Relaxed structures: Sc2PN

Hydrostatic pressure was applied to Sc2PN. The atoms and the lattice relaxed at each pressure.

Sc2PN (P4/mmm), relaxed in rVV10 (our DFT code):
{"group": "P4/mmm", "cell": {"a": 3.515, "c": 5.011}, "sites": [["N", "1c", 0.5, 0.5, 0], ["P", "1b", 0, 0, 0.5], ["Sc", "1a", 0, 0, 0], ["Sc", "1d", 0.5, 0.5, 0.5]]}

Sc2PN (P4/mmm), relaxed in MS-PBEl (VASP):
{"group": "P4/mmm", "cell": {"a": 3.523, "c": 5.021}, "sites": [["N", "1c", 0.5, 0.5, 0], ["P", "1b", 0, 0, 0.5], ["Sc", "1a", 0, 0, 0], ["Sc", "1d", 0.5, 0.5, 0.5]]}

Sc2PN (P4/mmm), relaxed in HSE12 (our DFT code):
{"group": "P4/mmm", "cell": {"a": 3.485, "c": 4.982}, "sites": [["N", "1c", 0.5, 0.5, 0], ["P", "1b", 0, 0, 0.5], ["Sc", "1a", 0, 0, 0], ["Sc", "1d", 0.5, 0.5, 0.5]]}

Sc2PN (P4/mmm), relaxed in optB88-vdW (SIESTA):
{"group": "P4/mmm", "cell": {"a": 3.498, "c": 4.98}, "sites": [["N", "1c", 0.5, 0.5, 0], ["P", "1b", 0, 0, 0.5], ["Sc", "1a", 0, 0, 0], ["Sc", "1d", 0.5, 0.5, 0.5]]}

Sc2PN (P4/mmm), at 1.5 GPa, relaxed in r2SCAN (our DFT code):
{"group": "P4/mmm", "cell": {"a": 3.483, "c": 4.971}, "sites": [["N", "1c", 0.5, 0.5, 0], ["P", "1b", 0, 0, 0.5], ["Sc", "1a", 0, 0, 0], ["Sc", "1d", 0.5, 0.5, 0.5]]}

Sc2PN (P4/mmm), at 1.5 GPa, relaxed in PBEsol (VASP):
{"group": "P4/mmm", "cell": {"a": 3.449, "c": 4.926}, "sites": [["N", "1c", 0.5, 0.5, 0], ["P", "1b", 0, 0, 0.5], ["Sc", "1a", 0, 0, 0], ["Sc", "1d", 0.5, 0.5, 0.5]]}

Sc2PN (P4/mmm), at 1.5 GPa, relaxed in rVV10 (our DFT code):
{"group": "P4/mmm", "cell": {"a": 3.501, "c": 4.992}, "sites": [["N", "1c", 0.5, 0.5, 0], ["P", "1b", 0, 0, 0.5], ["Sc", "1a", 0, 0, 0], ["Sc", "1d", 0.5, 0.5, 0.5]]}

Sc2PN (P4/mmm), at 1.5 GPa, relaxed in MS-PBEl (VASP):
{"group": "P4/mmm", "cell": {"a": 3.509, "c": 5.001}, "sites": [["N", "1c", 0.5, 0.5, 0], ["P", "1b", 0, 0, 0.5], ["Sc", "1a", 0, 0, 0], ["Sc", "1d", 0.5, 0.5, 0.5]]}

Sc2PN (P4/mmm), at 1.5 GPa, relaxed in HSE06 (our DFT code):
{"group": "P4/mmm", "cell": {"a": 3.474, "c": 4.966}, "sites": [["N", "1c", 0.5, 0.5, 0], ["P", "1b", 0, 0, 0.5], ["Sc", "1a", 0, 0, 0], ["Sc", "1d", 0.5, 0.5, 0.5]]}

Sc2PN (P4/mmm), at 1.5 GPa, relaxed in HSE12 (our DFT code):
{"group": "P4/mmm", "cell": {"a": 3.472, "c": 4.964}, "sites": [["N", "1c", 0.5, 0.5, 0], ["P", "1b", 0, 0, 0.5], ["Sc", "1a", 0, 0, 0], ["Sc", "1d", 0.5, 0.5, 0.5]]}

Sc2PN (P4/mmm), at 1.5 GPa, relaxed in optB88-vdW (SIESTA):
{"group": "P4/mmm", "cell": {"a": 3.485, "c": 4.961}, "sites": [["N", "1c", 0.5, 0.5, 0], ["P", "1b", 0, 0, 0.5], ["Sc", "1a", 0, 0, 0], ["Sc", "1d", 0.5, 0.5, 0.5]]}

Sc2PN (P4/mmm), at 3 GPa, relaxed in r2SCAN (our DFT code):
{"group": "P4/mmm", "cell": {"a": 3.47, "c": 4.953}, "sites": [["N", "1c", 0.5, 0.5, 0], ["P", "1b", 0, 0, 0.5], ["Sc", "1a", 0, 0, 0], ["Sc", "1d", 0.5, 0.5, 0.5]]}

Sc2PN (P4/mmm), at 3 GPa, relaxed in PBEsol (VASP):
{"group": "P4/mmm", "cell": {"a": 3.436, "c": 4.908}, "sites": [["N", "1c", 0.5, 0.5, 0], ["P", "1b", 0, 0, 0.5], ["Sc", "1a", 0, 0, 0], ["Sc", "1d", 0.5, 0.5, 0.5]]}

Sc2PN (P4/mmm), at 3 GPa, relaxed in rVV10 (our DFT code):
{"group": "P4/mmm", "cell": {"a": 3.487, "c": 4.973}, "sites": [["N", "1c", 0.5, 0.5, 0], ["P", "1b", 0, 0, 0.5], ["Sc", "1a", 0, 0, 0], ["Sc", "1d", 0.5, 0.5, 0.5]]}

Sc2PN (P4/mmm), at 3 GPa, relaxed in MS-PBEl (VASP):
{"group": "P4/mmm", "cell": {"a": 3.495, "c": 4.982}, "sites": [["N", "1c", 0.5, 0.5, 0], ["P", "1b", 0, 0, 0.5], ["Sc", "1a", 0, 0, 0], ["Sc", "1d", 0.5, 0.5, 0.5]]}

Sc2PN (P4/mmm), at 3 GPa, relaxed in HSE06 (our DFT code):
{"group": "P4/mmm", "cell": {"a": 3.462, "c": 4.949}, "sites": [["N", "1c", 0.5, 0.5, 0], ["P", "1b", 0, 0, 0.5], ["Sc", "1a", 0, 0, 0], ["Sc", "1d", 0.5, 0.5, 0.5]]}

Sc2PN (P4/mmm), at 3 GPa, relaxed in HSE12 (our DFT code):
{"group": "P4/mmm", "cell": {"a": 3.46, "c": 4.947}, "sites": [["N", "1c", 0.5, 0.5, 0], ["P", "1b", 0, 0, 0.5], ["Sc", "1a", 0, 0, 0], ["Sc", "1d", 0.5, 0.5, 0.5]]}

Sc2PN (P4/mmm), at 3 GPa, relaxed in optB88-vdW (SIESTA):
{"group": "P4/mmm", "cell": {"a": 3.472, "c": 4.945}, "sites": [["N", "1c", 0.5, 0.5, 0], ["P", "1b", 0, 0, 0.5], ["Sc", "1a", 0, 0, 0], ["Sc", "1d", 0.5, 0.5, 0.5]]}

Sc2PN (P4/mmm), at 4.5 GPa, relaxed in r2SCAN (our DFT code):
{"group": "P4/mmm", "cell": {"a": 3.458, "c": 4.937}, "sites": [["N", "1c", 0.5, 0.5, 0], ["P", "1b", 0, 0, 0.5], ["Sc", "1a", 0, 0, 0], ["Sc", "1d", 0.5, 0.5, 0.5]]}

Sc2PN (P4/mmm), at 4.5 GPa, relaxed in PBEsol (VASP):
{"group": "P4/mmm", "cell": {"a": 3.425, "c": 4.892}, "sites": [["N", "1c", 0.5, 0.5, 0], ["P", "1b", 0, 0, 0.5], ["Sc", "1a", 0, 0, 0], ["Sc", "1d", 0.5, 0.5, 0.5]]}

Sc2PN (P4/mmm), at 4.5 GPa, relaxed in rVV10 (our DFT code):
{"group": "P4/mmm", "cell": {"a": 3.475, "c": 4.955}, "sites": [["N", "1c", 0.5, 0.5, 0], ["P", "1b", 0, 0, 0.5], ["Sc", "1a", 0, 0, 0], ["Sc", "1d", 0.5, 0.5, 0.5]]}

Sc2PN (P4/mmm), at 4.5 GPa, relaxed in MS-PBEl (VASP):
{"group": "P4/mmm", "cell": {"a": 3.483, "c": 4.965}, "sites": [["N", "1c", 0.5, 0.5, 0], ["P", "1b", 0, 0, 0.5], ["Sc", "1a", 0, 0, 0], ["Sc", "1d", 0.5, 0.5, 0.5]]}

Sc2PN (P4/mmm), at 4.5 GPa, relaxed in HSE06 (our DFT code):
{"group": "P4/mmm", "cell": {"a": 3.45, "c": 4.932}, "sites": [["N", "1c", 0.5, 0.5, 0], ["P", "1b", 0, 0, 0.5], ["Sc", "1a", 0, 0, 0], ["Sc", "1d", 0.5, 0.5, 0.5]]}

Sc2PN (P4/mmm), at 4.5 GPa, relaxed in HSE12 (our DFT code):
{"group": "P4/mmm", "cell": {"a": 3.449, "c": 4.931}, "sites": [["N", "1c", 0.5, 0.5, 0], ["P", "1b", 0, 0, 0.5], ["Sc", "1a", 0, 0, 0], ["Sc", "1d", 0.5, 0.5, 0.5]]}

Sc2PN (P4/mmm), at 4.5 GPa, relaxed in optB88-vdW (SIESTA):
{"group": "P4/mmm", "cell": {"a": 3.459, "c": 4.929}, "sites": [["N", "1c", 0.5, 0.5, 0], ["P", "1b", 0, 0, 0.5], ["Sc", "1a", 0, 0, 0], ["Sc", "1d", 0.5, 0.5, 0.5]]}
